Relaxed structures from a DFT study of Ag on C's site in SiC (F-43m)

They can include metastable forms and reference structures, such as a clean host or a free molecule. Learned potentials proposed many of the starting structures, and made any amorphous part.

A periodic cell (AgC35Si36, charge -1), relaxed in HSE06:
72
Lattice="0 -4.3567 8.7134 8.7134 0 4.3567 -4.3567 8.7134 0" pbc="T T T"
C -1.104 3.27 1.097
Si 2.179 4.35 2.189
Si -2.195 4.358 2.192
Si 0.005 6.494 2.197
Si -0.092 2.213 2.28
Si 2.342 -0.089 2.416
C 1.076 -1.129 3.326
C -1.104 1.072 3.311
C 1.091 3.27 3.283
C -1.098 5.42 3.283
C 3.257 5.433 3.272
C 1.085 7.599 3.271
C 3.362 1.093 3.393
Si 0.001 -0.006 4.384
Si 4.406 -0.018 4.411
Si 2.191 2.185 4.374
Si 6.525 2.173 4.358
Si -0.013 4.346 4.381
Si 4.347 4.356 4.362
Si -2.18 6.499 4.389
Si 2.154 6.492 4.357
C 3.269 -1.104 5.427
C 1.089 1.109 5.437
C 1.081 5.428 5.446
C 5.482 1.083 5.484
C -1.103 3.254 5.452
C 3.27 3.276 5.458
C -3.286 5.422 5.471
C 5.429 5.443 5.46
C 3.213 7.569 5.454
Si -0.031 -2.188 6.539
Si 4.359 -2.172 6.542
Si 2.203 0.019 6.514
Si -0.009 2.179 6.545
Si 4.362 2.186 6.542
Si -2.208 4.326 6.545
Si 2.172 4.355 6.548
Si 4.345 6.533 6.547
Si 6.556 -0.011 6.555
C 5.478 -1.099 7.627
C 1.029 -1.041 7.578
C -1.104 1.099 7.638
C 3.271 1.115 7.62
C -3.305 3.229 7.613
C 1.078 3.26 7.632
C 5.448 3.262 7.636
C -1.077 5.378 7.586
C 3.261 5.439 7.637
Si 2.633 -1.702 8.268
Si 6.529 -2.181 8.718
Si -0.013 0.009 8.719
Si 4.38 0.015 8.689
Si -2.202 2.178 8.733
Si 2.175 2.175 8.704
Si 6.525 2.173 8.735
Si -0.03 4.335 8.718
Si 4.343 4.344 8.72
Ag 1.355 -3.19 9.503
C 5.394 -3.273 9.777
C 7.61 -1.09 9.813
C 1.099 1.071 9.806
C 5.447 1.093 9.807
C -1.08 3.225 9.833
C 3.249 3.254 9.8
C 3.324 -1.037 9.861
Si 2.113 4.337 10.842
Si 4.354 -2.186 10.913
Si 6.527 0.003 10.904
Si 4.334 2.148 10.877
C 7.493 -3.269 11.88
C 5.444 -1.084 11.995
Si 4.096 4.245 12.902

A periodic cell (AgC35Si36, charge -2, net moment 1 μB), relaxed in HSE06:
72
Lattice="0 -4.3567 8.7134 8.7134 0 4.3567 -4.3567 8.7134 0" pbc="T T T"
C -1.135 3.316 1.084
Si -0.087 2.277 2.247
Si 2.191 4.349 2.189
Si -2.198 4.377 2.188
Si 0.026 6.482 2.196
Si 2.367 -0.177 2.404
C 1.076 -1.159 3.346
C -1.094 1.091 3.294
C 1.094 3.306 3.297
C -1.092 5.426 3.285
C 3.264 5.438 3.273
C 1.096 7.601 3.273
C 3.355 1.083 3.379
Si 0.006 0.004 4.363
Si 4.401 -0.016 4.404
Si -2.177 2.179 4.366
Si 2.19 2.191 4.353
Si 6.532 2.183 4.357
Si -0.007 4.359 4.387
Si 4.353 4.361 4.357
Si -2.174 6.496 4.397
Si 2.163 6.5 4.364
C 3.271 -1.099 5.437
C 1.092 1.125 5.419
C 3.273 3.278 5.45
C 5.484 1.089 5.478
C -1.1 3.264 5.451
C -3.279 5.418 5.481
C 1.078 5.443 5.457
C 5.425 5.459 5.457
C 3.218 7.579 5.455
Si -0.024 -2.178 6.534
Si 2.199 0.036 6.5
Si -0.008 2.186 6.536
Si 4.365 2.191 6.538
Si 2.174 4.357 6.545
Si 4.344 6.541 6.549
Si 4.351 -2.166 6.56
Si 6.563 0.002 6.553
Si -2.203 4.326 6.556
C 1.026 -0.995 7.532
C 5.477 -1.091 7.626
C -1.102 1.102 7.623
C 3.275 1.117 7.614
C -3.298 3.214 7.601
C 1.083 3.262 7.628
C 5.449 3.272 7.631
C -1.082 5.392 7.602
C 3.262 5.438 7.636
Si 2.552 -1.717 8.306
Si 6.53 -2.179 8.713
Si -0.015 0.017 8.708
Si 4.377 0.012 8.686
Si -2.189 2.18 8.723
Si 2.182 2.174 8.703
Si -0.031 4.332 8.721
Si 4.348 4.347 8.721
Ag 1.38 -3.21 9.586
C 5.406 -3.277 9.782
C 7.612 -1.087 9.8
C 1.119 1.059 9.802
C 5.455 1.096 9.792
C -1.03 3.174 9.822
C 3.255 3.255 9.799
C 3.336 -1.029 9.856
Si 4.348 -2.194 10.906
Si 6.53 0.006 10.892
Si 4.344 2.146 10.873
Si 2.133 4.341 10.855
C 7.525 -3.267 11.9
C 5.445 -1.085 11.985
Si 4.155 4.245 12.926

A periodic cell (AgC35Si36, charge +1), relaxed in HSE06:
72
Lattice="0 -4.3567 8.7134 8.7134 0 4.3567 -4.3567 8.7134 0" pbc="T T T"
C -1.127 3.295 1.083
Si -2.211 4.377 2.191
Si 2.176 4.356 2.177
Si 0.023 6.492 2.195
Si -0.164 2.282 2.298
Si 2.381 -0.209 2.442
C 1.07 -1.148 3.34
C -1.12 1.08 3.308
C 3.334 1.091 3.35
C 1.089 3.269 3.268
C -1.095 5.43 3.281
C 3.259 5.435 3.268
C 1.092 7.609 3.273
Si -0.007 0 4.379
Si 4.402 -0.011 4.4
Si 2.184 2.189 4.362
Si 6.509 2.185 4.359
Si -0.013 4.351 4.375
Si 4.346 4.356 4.361
Si -2.179 6.492 4.404
Si 2.161 6.5 4.353
C 3.271 -1.095 5.446
C 1.078 1.122 5.422
C 1.1 5.428 5.436
C 5.467 1.091 5.475
C -1.102 3.266 5.455
C 3.266 3.27 5.451
C -3.285 5.423 5.474
C 5.423 5.453 5.454
C 3.226 7.595 5.463
Si -0.023 -2.178 6.522
Si 2.183 0.056 6.482
Si -0.012 2.185 6.542
Si 4.358 2.189 6.539
Si -2.201 4.341 6.539
Si 2.179 4.349 6.544
Si 0.035 6.536 6.51
Si 6.532 0 6.553
Si 4.345 6.527 6.55
C 5.453 -1.093 7.628
C 1.044 -1.017 7.55
C -1.105 1.099 7.63
C 3.267 1.1 7.62
C -3.291 3.254 7.63
C 1.081 3.263 7.627
C 5.438 3.27 7.635
C -1.064 5.41 7.585
C 3.256 5.442 7.634
Si 2.548 -1.76 8.294
Si 6.529 -2.178 8.716
Si -0.013 0.02 8.713
Si 4.386 0.031 8.703
Si -2.195 2.17 8.732
Si 2.174 2.177 8.708
Si 6.513 2.191 8.741
Si -0.005 4.342 8.718
Si 4.34 4.351 8.721
Ag 1.357 -3.193 9.638
C 5.417 -3.27 9.787
C 3.303 -1.061 9.831
C 7.606 -1.085 9.807
C 1.101 1.07 9.8
C 5.441 1.101 9.82
C -1.057 3.215 9.814
C 3.251 3.26 9.804
Si 4.364 -2.189 10.902
Si 6.526 0.002 10.903
Si 4.334 2.159 10.88
Si 2.133 4.346 10.857
C 7.546 -3.257 11.929
C 5.434 -1.084 11.986
Si 4.131 4.232 12.923

A periodic cell (AgC35Si36, charge +3), relaxed in DD-RSH-CAM:
72
Lattice="0 -4.3567 8.7134 8.7134 0 4.3567 -4.3567 8.7134 0" pbc="T T T"
Ag 1.1 1.078 1.089
C -1.122 3.304 1.079
Si -2.225 4.397 2.194
Si 0.037 6.489 2.185
Si 2.443 -0.262 2.444
Si -0.252 2.434 2.425
C 1.077 -1.118 3.304
C -1.116 1.088 3.301
C 3.304 1.101 3.297
C 1.102 3.299 3.294
C -1.091 5.444 3.278
C 3.264 5.436 3.262
C 1.091 7.615 3.265
Si 2.15 6.489 4.344
Si 0.001 0.009 4.384
Si 4.405 -0.006 4.393
Si 2.182 2.187 4.376
Si 6.513 2.184 4.358
Si -0.012 4.381 4.399
Si 4.352 4.351 4.354
Si -2.171 6.5 4.405
C 3.278 -1.087 5.447
C 1.083 1.11 5.436
C 3.271 3.27 5.445
C 1.104 5.439 5.449
C 5.428 5.457 5.44
C 5.458 1.101 5.46
C -1.096 3.271 5.456
C -3.278 5.433 5.459
C 3.235 7.599 5.455
Si -0.004 -2.176 6.512
Si 2.193 0.049 6.495
Si 6.524 0.013 6.537
Si -0.004 2.186 6.543
Si 4.358 2.193 6.536
Si -2.189 4.357 6.526
Si 2.188 4.351 6.542
Si 4.35 6.518 6.537
Si 0.049 6.551 6.507
C 1.077 -1.054 7.588
C 5.455 -1.083 7.621
C -1.092 1.091 7.624
C 3.273 1.095 7.617
C -3.264 3.235 7.598
C 1.088 3.268 7.621
C 5.44 3.275 7.631
C -1.062 5.439 7.594
C 3.266 5.449 7.625
Si 2.43 -1.917 8.454
Si 6.543 -2.172 8.708
Si -0.001 0.025 8.71
Si 4.393 0.036 8.694
Si -2.185 2.154 8.715
Si 2.178 2.179 8.701
Si 0.021 4.357 8.706
Si 4.343 4.358 8.714
Si 6.497 2.202 8.756
C 5.438 -3.261 9.783
C 3.301 -1.063 9.81
C 7.622 -1.085 9.802
C 1.102 1.076 9.792
C 5.447 1.086 9.816
C -1.059 3.234 9.79
C 3.26 3.261 9.797
Si 2.14 4.345 10.845
Si 4.385 -2.178 10.886
Si 2.18 0.011 10.883
Si 6.539 -0.003 10.899
Si 4.335 2.139 10.854
C 7.587 -3.255 11.948
C 5.445 -1.088 11.981
Si 4.095 4.104 12.812

A periodic cell (AgC35Si36, charge +2, net moment 1 μB), relaxed in DD-RSH-CAM:
72
Lattice="0 -4.3567 8.7134 8.7134 0 4.3567 -4.3567 8.7134 0" pbc="T T T"
C -1.12 3.28 1.092
Si -2.215 4.375 2.197
Si 2.172 4.361 2.18
Si 0.015 6.502 2.192
Si 2.317 -0.193 2.375
Si -0.202 2.32 2.376
C 1.058 -1.127 3.309
C -1.136 1.072 3.317
C 3.277 1.091 3.289
C 1.089 3.279 3.286
C -1.099 5.437 3.279
C 3.261 5.432 3.269
C 1.087 7.61 3.27
Si 4.162 8.525 4.222
Si 2.156 6.496 4.347
Si -0.015 -0.004 4.388
Si 4.381 -0.011 4.375
Si 2.173 2.185 4.369
Si 6.512 2.174 4.367
Si 4.347 4.345 4.36
Si -0.018 4.364 4.386
Si -2.183 6.501 4.393
C 3.267 -1.093 5.435
C 1.071 1.11 5.433
C 3.264 3.262 5.447
C 1.106 5.429 5.437
C 5.445 1.087 5.461
C -1.1 3.265 5.458
C -3.28 5.428 5.465
C 5.425 5.445 5.451
C 3.228 7.586 5.468
Si -0.01 -2.187 6.528
Si 6.52 -0.002 6.545
Si 2.188 0.052 6.49
Si -0.013 2.182 6.548
Si 4.354 2.189 6.54
Si -2.192 4.345 6.536
Si 2.179 4.342 6.545
Si 0.05 6.541 6.496
Si 4.338 6.509 6.549
C 1.054 -1.054 7.588
C 5.46 -1.095 7.63
C -1.098 1.085 7.635
C 3.268 1.102 7.624
C -3.277 3.242 7.624
C 1.082 3.259 7.63
C 5.438 3.266 7.637
C -1.049 5.41 7.583
C 3.257 5.433 7.635
Si 2.644 -1.717 8.246
Si 6.538 -2.183 8.718
Si -0.007 0.013 8.722
Si 4.4 0.041 8.703
Si -2.191 2.155 8.724
Si 2.174 2.179 8.711
Si 0.01 4.346 8.717
Si 4.341 4.346 8.722
Si 6.504 2.193 8.754
Ag 1.303 -3.036 9.586
C 5.435 -3.272 9.798
C 3.306 -1.06 9.837
C 7.613 -1.098 9.816
C 1.092 1.076 9.803
C 5.447 1.095 9.83
C -1.084 3.241 9.806
C 3.257 3.256 9.81
Si 4.373 -2.186 10.896
Si 6.532 -0.009 10.91
Si 4.336 2.15 10.879
Si 2.15 4.339 10.871
C 7.595 -3.269 11.975
C 5.44 -1.097 11.99

A periodic cell (AgC35Si36, charge +1), relaxed in DD-RSH-CAM:
72
Lattice="0 -4.3567 8.7134 8.7134 0 4.3567 -4.3567 8.7134 0" pbc="T T T"
C -1.128 3.28 1.095
Si -2.214 4.371 2.199
Si 2.175 4.353 2.186
Si 0.012 6.503 2.194
Si 2.301 -0.175 2.358
Si -0.203 2.309 2.379
C 1.055 -1.122 3.302
C -1.143 1.071 3.326
C 3.273 1.09 3.287
C 1.087 3.277 3.291
C -1.1 5.434 3.278
C 3.26 5.434 3.271
C 1.089 7.609 3.268
Si 4.183 8.545 4.242
Si 2.158 6.5 4.348
Si -0.017 -0.006 4.391
Si 4.373 -0.017 4.369
Si 2.171 2.182 4.371
Si 6.512 2.172 4.369
Si 4.345 4.344 4.357
Si -0.019 4.362 4.389
Si -2.181 6.507 4.386
C 3.265 -1.094 5.417
C 1.076 1.102 5.439
C 3.264 3.262 5.444
C 1.105 5.436 5.438
C 5.442 1.083 5.461
C -1.101 3.259 5.455
C -3.279 5.429 5.465
C 5.424 5.445 5.452
C 3.232 7.59 5.463
Si -0.012 -2.186 6.535
Si 2.201 0.029 6.51
Si -0.011 2.18 6.548
Si 4.351 2.192 6.542
Si -2.186 4.34 6.539
Si 2.176 4.342 6.544
Si 0.033 6.55 6.514
Si 4.335 6.512 6.549
Si 6.524 -0.007 6.55
C 1.036 -1.063 7.595
C 5.48 -1.098 7.63
C -1.101 1.087 7.635
C 3.269 1.117 7.624
C -3.282 3.244 7.625
C 1.083 3.256 7.63
C 5.44 3.265 7.638
C -1.039 5.388 7.573
C 3.258 5.429 7.635
Si 2.691 -1.684 8.202
Si 6.54 -2.182 8.715
Si -0.011 0.008 8.721
Si 4.382 0.019 8.69
Si -2.192 2.16 8.722
Si 2.178 2.182 8.709
Si 0.005 4.34 8.711
Si 4.341 4.343 8.722
Si 6.502 2.187 8.753
Ag 1.323 -2.971 9.562
C 5.434 -3.274 9.798
C 7.611 -1.101 9.819
C 1.091 1.074 9.804
C 5.439 1.091 9.828
C -1.085 3.239 9.81
C 3.257 3.257 9.812
C 3.304 -1.066 9.855
Si 4.368 -2.184 10.899
Si 6.527 -0.009 10.908
Si 4.336 2.151 10.881
Si 2.151 4.338 10.874
C 7.594 -3.273 11.978
C 5.443 -1.1 11.993

A periodic cell (AgC35Si36, net moment 1 μB), relaxed in DD-RSH-CAM:
72
Lattice="0 -4.3567 8.7134 8.7134 0 4.3567 -4.3567 8.7134 0" pbc="T T T"
C -1.121 3.282 1.089
Si 2.182 4.347 2.181
Si -2.204 4.367 2.191
Si 0.018 6.494 2.192
Si -0.156 2.263 2.314
Si 2.34 -0.156 2.393
C 1.069 -1.134 3.317
C -1.122 1.073 3.316
C 3.328 1.088 3.34
C 1.091 3.267 3.276
C -1.094 5.425 3.276
C 3.263 5.432 3.267
C 1.095 7.603 3.266
Si 4.146 8.584 4.221
Si 2.162 6.496 4.349
Si -0.004 -0.006 4.381
Si 4.396 -0.018 4.386
Si 2.186 2.181 4.364
Si 6.519 2.174 4.358
Si 4.349 4.35 4.355
Si -0.012 4.35 4.378
Si -2.176 6.5 4.386
C 3.272 -1.099 5.418
C 1.086 1.108 5.43
C 3.269 3.267 5.445
C 1.098 5.431 5.436
C 5.467 1.082 5.47
C -1.099 3.256 5.45
C -3.278 5.423 5.466
C 5.427 5.446 5.452
C 3.229 7.583 5.457
Si -0.018 -2.185 6.528
Si 2.204 0.027 6.502
Si -0.007 2.179 6.542
Si 4.36 2.189 6.538
Si -2.193 4.333 6.539
Si 2.178 4.346 6.541
Si 0.023 6.545 6.523
Si 4.344 6.523 6.546
Si 6.543 -0.009 6.551
C 5.482 -1.099 7.625
C 1.035 -1.047 7.573
C -1.101 1.093 7.632
C 3.273 1.115 7.617
C -3.291 3.244 7.623
C 1.085 3.257 7.626
C 5.447 3.264 7.633
C -1.054 5.382 7.577
C 3.263 5.432 7.632
Si 2.661 -1.689 8.22
Si 6.539 -2.182 8.712
Si -0.009 0.008 8.714
Si 4.381 0.012 8.686
Si -2.192 2.169 8.727
Si 2.181 2.177 8.703
Si 6.515 2.181 8.741
Si -0.007 4.335 8.711
Si 4.346 4.343 8.718
Ag 1.367 -3.08 9.549
C 5.42 -3.275 9.784
C 7.613 -1.094 9.809
C 1.103 1.068 9.8
C 5.442 1.092 9.816
C -1.068 3.221 9.817
C 3.257 3.255 9.803
C 3.312 -1.063 9.852
Si 4.366 -2.189 10.903
Si 6.53 -0.004 10.902
Si 4.339 2.153 10.878
Si 2.139 4.339 10.856
C 7.55 -3.27 11.926
C 5.445 -1.092 11.989

A periodic cell (AgC35Si36, net moment 1 μB), relaxed in DD-RSH-CAM:
72
Lattice="0 -4.3567 8.7134 8.7134 0 4.3567 -4.3567 8.7134 0" pbc="T T T"
C -1.141 3.302 1.083
Si 2.178 4.347 2.182
Si -2.213 4.376 2.192
Si 0.025 6.487 2.195
Si -0.19 2.279 2.302
Si 2.361 -0.207 2.409
C 1.063 -1.149 3.329
C -1.133 1.077 3.32
C 3.324 1.083 3.338
C 1.084 3.263 3.267
C -1.096 5.425 3.279
C 3.259 5.436 3.269
C 1.096 7.605 3.27
Si 4.166 8.611 4.253
Si -0.009 -0.004 4.379
Si 4.392 -0.02 4.389
Si 2.179 2.18 4.359
Si 6.51 2.18 4.361
Si -0.015 4.348 4.376
Si 4.343 4.353 4.356
Si -2.176 6.496 4.392
Si 2.164 6.504 4.354
C 3.268 -1.098 5.422
C 1.078 1.115 5.425
C 3.264 3.267 5.441
C 1.099 5.432 5.436
C 5.46 1.086 5.473
C -1.103 3.259 5.452
C -3.28 5.423 5.473
C 5.419 5.452 5.452
C 3.231 7.597 5.464
Si -0.019 -2.177 6.528
Si 4.378 -2.164 6.526
Si 2.198 0.039 6.495
Si -0.012 2.183 6.542
Si 4.352 2.192 6.538
Si -2.194 4.333 6.544
Si 2.176 4.346 6.541
Si 6.535 -0.005 6.556
Si 4.338 6.523 6.551
C 5.477 -1.099 7.629
C 1.029 -1.026 7.556
C -1.107 1.095 7.627
C 3.266 1.119 7.618
C -3.294 3.26 7.639
C 1.083 3.259 7.627
C 5.44 3.268 7.633
C -1.056 5.385 7.58
C 3.257 5.431 7.635
Si 2.641 -1.685 8.205
Si 6.535 -2.181 8.714
Si -0.014 0.014 8.71
Si 4.367 0.008 8.684
Si -2.191 2.17 8.728
Si 2.179 2.181 8.707
Si 6.505 2.185 8.745
Si -0.008 4.333 8.715
Si 4.344 4.345 8.722
Ag 1.415 -3.055 9.608
C 5.421 -3.275 9.791
C 7.606 -1.092 9.809
C 1.106 1.064 9.799
C 5.429 1.095 9.823
C -1.051 3.2 9.817
C 3.254 3.262 9.808
C 3.297 -1.076 9.854
Si 4.361 -2.191 10.905
Si 6.522 -0.002 10.9
Si 4.334 2.163 10.887
Si 2.143 4.344 10.867
C 7.562 -3.261 11.942
C 5.438 -1.091 11.988

A periodic cell (AgC35Si36, charge -3), relaxed in DD-RSH-CAM:
72
Lattice="0 -4.3567 8.7134 8.7134 0 4.3567 -4.3567 8.7134 0" pbc="T T T"
C -1.14 3.315 1.075
Si -0.082 2.284 2.224
Si -2.2 4.375 2.186
Si 0.019 6.497 2.195
Si 2.385 -0.267 2.453
C -1.091 1.095 3.282
C 1.092 3.308 3.287
C -1.096 5.427 3.278
C 3.264 5.441 3.272
C 1.095 7.607 3.275
C 1.058 -1.193 3.378
C 3.332 1.092 3.36
Si 4.13 8.576 4.241
Si 2.183 2.196 4.345
Si -0.002 0.005 4.361
Si 4.383 -0.012 4.395
Si -2.169 2.182 4.361
Si 6.528 2.185 4.354
Si -0.018 4.364 4.382
Si 4.351 4.361 4.355
Si -2.174 6.486 4.407
Si 2.154 6.494 4.361
C 1.085 1.134 5.412
C 3.268 3.277 5.447
C 3.264 -1.094 5.45
C 5.475 1.091 5.47
C -1.104 3.273 5.454
C -3.283 5.411 5.489
C 1.069 5.445 5.456
C 5.424 5.461 5.456
C 3.195 7.554 5.466
Si -0.022 -2.173 6.533
Si 2.186 0.051 6.491
Si -0.017 2.191 6.536
Si 4.361 2.19 6.537
Si 2.172 4.36 6.544
Si 4.347 -2.173 6.553
Si 6.552 0.006 6.552
Si -2.198 4.34 6.564
Si 4.335 6.535 6.555
C 1.028 -0.966 7.507
C 5.457 -1.085 7.626
C -1.108 1.106 7.622
C 3.269 1.113 7.612
C -3.297 3.234 7.617
C 1.08 3.267 7.626
C 5.447 3.271 7.629
C -1.091 5.426 7.601
C 3.255 5.433 7.636
Si 2.43 -1.772 8.417
Si 6.523 -2.177 8.71
Si -0.017 0.02 8.701
Si 4.391 0.043 8.692
Si -2.191 2.188 8.721
Si 2.175 2.176 8.703
Si -0.036 4.346 8.713
Si 4.347 4.348 8.721
Ag 1.372 -3.308 9.658
C 5.405 -3.273 9.785
C 7.606 -1.087 9.799
C 3.358 -0.984 9.834
C 1.112 1.059 9.802
C 5.467 1.11 9.795
C -1.023 3.175 9.803
C 3.254 3.255 9.799
Si 4.336 -2.182 10.892
Si 2.194 -0.001 10.894
Si 6.53 0.009 10.895
Si 4.345 2.154 10.878
Si 2.138 4.344 10.859
C 7.538 -3.266 11.914
C 5.441 -1.087 11.98

A periodic cell (AgC35Si36, charge -1), relaxed in DD-RSH-CAM:
72
Lattice="0 -4.3567 8.7134 8.7134 0 4.3567 -4.3567 8.7134 0" pbc="T T T"
C -1.105 3.271 1.096
Si -2.196 4.359 2.192
Si 2.18 4.351 2.188
Si 0.005 6.494 2.197
Si -0.099 2.219 2.285
Si 2.342 -0.098 2.416
C 1.073 -1.129 3.325
C -1.106 1.072 3.313
C 1.091 3.271 3.283
C -1.099 5.421 3.282
C 3.258 5.432 3.272
C 1.086 7.6 3.271
C 3.357 1.093 3.387
Si -0.001 -0.005 4.384
Si 4.403 -0.017 4.408
Si 2.19 2.185 4.374
Si 6.526 2.172 4.359
Si -0.015 4.348 4.382
Si 4.346 4.355 4.361
Si -2.18 6.499 4.388
Si 2.154 6.49 4.356
C 3.269 -1.103 5.427
C 1.088 1.109 5.438
C 1.081 5.428 5.444
C 5.48 1.082 5.482
C -1.103 3.254 5.453
C 3.269 3.274 5.457
C -3.285 5.422 5.471
C 5.427 5.443 5.46
C 3.212 7.567 5.457
Si -0.029 -2.188 6.537
Si 4.363 -2.172 6.538
Si 2.203 0.021 6.513
Si -0.01 2.179 6.545
Si 4.361 2.185 6.542
Si -2.206 4.329 6.544
Si 2.172 4.355 6.548
Si 4.343 6.529 6.547
Si 6.555 -0.009 6.554
C 5.478 -1.098 7.627
C 1.03 -1.044 7.581
C -1.104 1.098 7.638
C 3.271 1.114 7.621
C -3.302 3.232 7.615
C 1.078 3.261 7.633
C 5.448 3.261 7.636
C -1.075 5.381 7.585
C 3.26 5.437 7.637
Si 2.639 -1.698 8.264
Si 6.53 -2.181 8.718
Si -0.013 0.011 8.72
Si 4.383 0.018 8.691
Si -2.201 2.176 8.733
Si 2.176 2.176 8.705
Si 6.524 2.173 8.737
Si -0.029 4.338 8.717
Si 4.343 4.344 8.72
Ag 1.355 -3.182 9.501
C 5.396 -3.274 9.778
C 7.611 -1.091 9.813
C 1.1 1.072 9.807
C 5.446 1.093 9.81
C -1.08 3.225 9.831
C 3.25 3.254 9.8
C 3.323 -1.039 9.859
Si 2.116 4.338 10.843
Si 4.355 -2.187 10.911
Si 6.528 0.003 10.905
Si 4.334 2.149 10.878
C 7.5 -3.27 11.884
C 5.444 -1.086 11.995
Si 4.093 4.235 12.904

A periodic cell (AgC35Si36, charge -2, net moment 1 μB), relaxed in DD-RSH-CAM:
72
Lattice="0 -4.3567 8.7134 8.7134 0 4.3567 -4.3567 8.7134 0" pbc="T T T"
C -1.131 3.312 1.084
Si -2.198 4.376 2.188
Si 2.191 4.352 2.188
Si 0.024 6.485 2.196
Si -0.093 2.276 2.253
Si 2.369 -0.184 2.409
C 1.072 -1.157 3.343
C -1.096 1.089 3.295
C 1.094 3.303 3.295
C -1.093 5.426 3.283
C 3.265 5.437 3.274
C 1.095 7.603 3.273
C 3.348 1.085 3.373
Si 0.004 0.005 4.366
Si 4.397 -0.014 4.402
Si -2.178 2.178 4.368
Si 2.188 2.191 4.356
Si 6.533 2.181 4.358
Si -0.01 4.36 4.386
Si 4.353 4.36 4.358
Si -2.175 6.496 4.396
Si 2.161 6.497 4.363
C 3.27 -1.098 5.436
C 1.091 1.124 5.422
C 3.272 3.277 5.45
C 5.482 1.089 5.475
C -1.1 3.264 5.451
C -3.279 5.418 5.479
C 1.078 5.442 5.456
C 5.425 5.457 5.456
C 3.216 7.575 5.458
Si -0.023 -2.18 6.532
Si 2.198 0.037 6.501
Si -0.009 2.186 6.537
Si 4.364 2.19 6.538
Si 2.174 4.358 6.545
Si 4.342 6.536 6.548
Si 4.354 -2.166 6.555
Si 6.561 0.003 6.553
Si -2.201 4.329 6.554
C 1.027 -1.002 7.538
C 5.477 -1.091 7.627
C -1.101 1.101 7.624
C 3.274 1.116 7.615
C -3.295 3.22 7.606
C 1.083 3.263 7.629
C 5.45 3.27 7.631
C -1.082 5.394 7.601
C 3.262 5.436 7.636
Si 2.567 -1.71 8.299
Si 6.532 -2.179 8.713
Si -0.014 0.019 8.709
Si 4.381 0.018 8.687
Si -2.189 2.177 8.724
Si 2.183 2.175 8.704
Si -0.027 4.336 8.72
Si 4.349 4.346 8.72
Ag 1.385 -3.207 9.577
C 5.409 -3.276 9.783
C 7.613 -1.087 9.801
C 1.118 1.061 9.803
C 5.456 1.097 9.796
C -1.035 3.18 9.819
C 3.257 3.255 9.8
C 3.336 -1.027 9.855
Si 4.35 -2.193 10.904
Si 6.531 0.006 10.895
Si 4.344 2.146 10.875
Si 2.136 4.342 10.855
C 7.53 -3.267 11.902
C 5.446 -1.087 11.986
Si 4.144 4.235 12.927

A periodic cell (AgC35Si36, charge +1), relaxed in DD-RSH-CAM:
72
Lattice="0 -4.3567 8.7134 8.7134 0 4.3567 -4.3567 8.7134 0" pbc="T T T"
C -1.127 3.295 1.083
Si -2.211 4.377 2.191
Si 2.176 4.356 2.177
Si 0.022 6.493 2.194
Si -0.166 2.286 2.303
Si 2.384 -0.211 2.446
C 1.068 -1.147 3.339
C -1.12 1.08 3.309
C 3.334 1.093 3.349
C 1.09 3.271 3.269
C -1.096 5.43 3.281
C 3.259 5.435 3.268
C 1.092 7.609 3.272
Si -0.007 0 4.379
Si 4.401 -0.011 4.399
Si 2.184 2.189 4.363
Si 6.51 2.185 4.359
Si -0.014 4.352 4.376
Si 4.345 4.355 4.361
Si -2.179 6.493 4.403
Si 2.16 6.5 4.352
C 3.271 -1.095 5.445
C 1.078 1.122 5.423
C 1.099 5.429 5.437
C 5.467 1.091 5.475
C -1.102 3.265 5.455
C 3.266 3.27 5.451
C -3.284 5.423 5.473
C 5.422 5.453 5.454
C 3.225 7.594 5.463
Si -0.022 -2.178 6.521
Si 2.184 0.055 6.483
Si -0.012 2.186 6.542
Si 4.358 2.189 6.539
Si -2.201 4.342 6.539
Si 2.179 4.349 6.544
Si 0.035 6.538 6.51
Si 4.345 6.527 6.55
Si 6.532 0.001 6.553
C 5.454 -1.093 7.628
C 1.044 -1.02 7.554
C -1.105 1.098 7.63
C 3.267 1.101 7.62
C -3.29 3.253 7.629
C 1.081 3.263 7.628
C 5.439 3.27 7.635
C -1.064 5.41 7.585
C 3.256 5.442 7.634
Si 2.554 -1.757 8.292
Si 6.53 -2.178 8.716
Si -0.012 0.02 8.714
Si 4.386 0.031 8.702
Si -2.195 2.169 8.732
Si 2.174 2.177 8.708
Si 6.512 2.19 8.742
Si -0.005 4.343 8.717
Si 4.34 4.351 8.72
Ag 1.356 -3.193 9.636
C 5.417 -3.27 9.787
C 3.302 -1.062 9.832
C 7.607 -1.085 9.807
C 1.101 1.071 9.801
C 5.44 1.099 9.82
C -1.058 3.216 9.812
C 3.252 3.26 9.804
Si 4.365 -2.189 10.902
Si 6.527 0.002 10.904
Si 4.334 2.157 10.879
Si 2.134 4.347 10.857
C 7.547 -3.257 11.928
C 5.435 -1.085 11.986
Si 4.128 4.225 12.917
